Relaxed structures: B3N2As

A uniaxial stress strained B3N2As along [110]. Positive strain is tensile. Indices refer to the conventional cell of the ordered crystal (I-4m2). The atoms and the rest of the lattice relaxed, so that the only stress is the imposed one.

B3N2As (I-4m2), relaxed in r2SCAN (VASP):
{"group": "I-4m2", "cell": {"a": 2.846, "c": 12.147}, "sites": [["As", "2d", 0, 0.5, 0.75], ["B", "2a", 0, 0, 0], ["B", "4e", 0, 0, 0.3599], ["N", "4f", 0, 0.5, 0.0699]]}

B3N2As (I-4m2), relaxed in SCAN (VASP):
{"group": "I-4m2", "cell": {"a": 2.839, "c": 12.139}, "sites": [["As", "2d", 0, 0.5, 0.75], ["B", "2a", 0, 0, 0], ["B", "4e", 0, 0, 0.3599], ["N", "4f", 0, 0.5, 0.0699]]}

B3N2As (I-4m2), +0.75% uniaxial strain along [110], relaxed in r2SCAN (VASP):
{"group": "F222", "cell": {"a": 4.019, "b": 4.054, "c": 12.13}, "sites": [["As", "4c", 0.25, 0.25, 0.25], ["B", "4a", 0, 0, 0], ["B", "8g", 0, 0, 0.3598], ["N", "8h", 0.25, 0.25, 0.5699]]}

B3N2As (I-4m2), +0.75% uniaxial strain along [110], relaxed in PBEsol (VASP):
{"group": "F222", "cell": {"a": 4.0, "b": 4.036, "c": 12.123}, "sites": [["As", "4c", 0.25, 0.25, 0.25], ["B", "4a", 0, 0, 0], ["B", "8g", 0, 0, 0.361], ["N", "8h", 0.25, 0.25, 0.5696]]}

B3N2As (I-4m2), +0.75% uniaxial strain along [110], relaxed in SCAN (VASP):
{"group": "F222", "cell": {"a": 4.01, "b": 4.045, "c": 12.122}, "sites": [["As", "4c", 0.25, 0.25, 0.25], ["B", "4a", 0, 0, 0], ["B", "8g", 0, 0, 0.3598], ["N", "8h", 0.25, 0.25, 0.5699]]}

B3N2As (I-4m2), +1.5% uniaxial strain along [110], relaxed in r2SCAN (VASP):
{"group": "F222", "cell": {"a": 4.014, "b": 4.084, "c": 12.113}, "sites": [["As", "4c", 0.25, 0.25, 0.25], ["B", "4a", 0, 0, 0], ["B", "8g", 0, 0, 0.3598], ["N", "8h", 0.25, 0.25, 0.5698]]}

B3N2As (I-4m2), +1.5% uniaxial strain along [110], relaxed in PBEsol (VASP):
{"group": "F222", "cell": {"a": 3.994, "b": 4.066, "c": 12.106}, "sites": [["As", "4c", 0.25, 0.25, 0.25], ["B", "4a", 0, 0, 0], ["B", "8g", 0, 0, 0.361], ["N", "8h", 0.25, 0.25, 0.5696]]}

B3N2As (I-4m2), +1.5% uniaxial strain along [110], relaxed in SCAN (VASP):
{"group": "F222", "cell": {"a": 4.005, "b": 4.075, "c": 12.105}, "sites": [["As", "4c", 0.25, 0.25, 0.25], ["B", "4a", 0, 0, 0], ["B", "8g", 0, 0, 0.3598], ["N", "8h", 0.25, 0.25, 0.5698]]}

B3N2As (I-4m2), +2.25% uniaxial strain along [110], relaxed in r2SCAN (VASP):
{"group": "F222", "cell": {"a": 4.01, "b": 4.115, "c": 12.097}, "sites": [["As", "4c", 0.25, 0.25, 0.25], ["B", "4a", 0, 0, 0], ["B", "8g", 0, 0, 0.3597], ["N", "8h", 0.25, 0.25, 0.5698]]}

B3N2As (I-4m2), +2.25% uniaxial strain along [110], relaxed in PBEsol (VASP):
{"group": "F222", "cell": {"a": 3.988, "b": 4.096, "c": 12.089}, "sites": [["As", "4c", 0.25, 0.25, 0.25], ["B", "4a", 0, 0, 0], ["B", "8g", 0, 0, 0.361], ["N", "8h", 0.25, 0.25, 0.5695]]}

B3N2As (I-4m2), +2.25% uniaxial strain along [110], relaxed in SCAN (VASP):
{"group": "F222", "cell": {"a": 4.0, "b": 4.105, "c": 12.089}, "sites": [["As", "4c", 0.25, 0.25, 0.25], ["B", "4a", 0, 0, 0], ["B", "8g", 0, 0, 0.3597], ["N", "8h", 0.25, 0.25, 0.5698]]}

B3N2As (I-4m2), +2.25% uniaxial strain along [110], other dimensions held, relaxed in r2SCAN (VASP):
{"group": "F222", "cell": {"a": 4.024, "b": 4.115, "c": 12.147}, "sites": [["As", "4c", 0.25, 0.25, 0.25], ["B", "4a", 0, 0, 0], ["B", "8g", 0, 0, 0.3596], ["N", "8h", 0.25, 0.25, 0.5698]]}

B3N2As (I-4m2), +2.25% uniaxial strain along [110], other dimensions held, relaxed in PBEsol (VASP):
{"group": "F222", "cell": {"a": 4.006, "b": 4.096, "c": 12.141}, "sites": [["As", "4c", 0.25, 0.25, 0.25], ["B", "4a", 0, 0, 0], ["B", "8g", 0, 0, 0.3608], ["N", "8h", 0.25, 0.25, 0.5696]]}

B3N2As (I-4m2), +2.25% uniaxial strain along [110], other dimensions held, relaxed in SCAN (VASP):
{"group": "F222", "cell": {"a": 4.015, "b": 4.105, "c": 12.139}, "sites": [["As", "4c", 0.25, 0.25, 0.25], ["B", "4a", 0, 0, 0], ["B", "8g", 0, 0, 0.3596], ["N", "8h", 0.25, 0.25, 0.5698]]}
